Relaxed structures: WO3

The crystal structure of WO3 was changed from P1 to P4/nmm, Pm-3m, P4/ncc or P6/mmm. The composition was held, and the atoms and the lattice relaxed within each structure's symmetry.

WO3 (P1), relaxed in PBE (Quantum ESPRESSO):
28
Lattice="-7.3788 0.0031 -0.0062 -0.0274 7.7309 -0.0198 -0.0516 -1.5016 -7.9324" pbc="T T T"
O -1.333 3.431 -7.547
O -6.127 3.488 -7.51
W -7.314 2.054 -7.431
O -3.772 4.838 -7.153
W -2.02 4.959 -6.752
W -5.743 5.138 -6.541
O -0.092 5.214 -6.006
O -7.326 1.541 -5.809
O -5.05 6.409 -5.37
O -2.429 6.368 -5.414
O -2.432 3.699 -5.196
O -5.119 3.784 -5.159
O -3.675 1.098 -4.805
W -3.578 -0.535 -4.206
W -3.759 3.462 -3.983
O -3.714 5.073 -3.286
O -5.013 -0.238 -2.854
O -2.344 -0.178 -2.847
O -5.043 2.446 -2.823
O -2.405 2.525 -2.813
O -0.018 1.01 -2.14
W -5.642 1.087 -1.718
W -2 1.267 -1.551
O -3.698 1.175 -0.96
O -6.062 2.457 -0.369
O -1.286 2.5 -0.358
O -5.861 7.618 -0.152
O -1.56 7.588 -0.184

WO3 (P4/nmm), relaxed in PBE (Quantum ESPRESSO):
{"group": "P4/nmm", "origin": 2, "cell": {"a": 5.339, "c": 3.999}, "sites": [["O", "2c", 0.25, 0.25, 0.5057], ["O", "4d", 0, 0, 0], ["W", "2c", 0.25, 0.25, 0.0678]]}
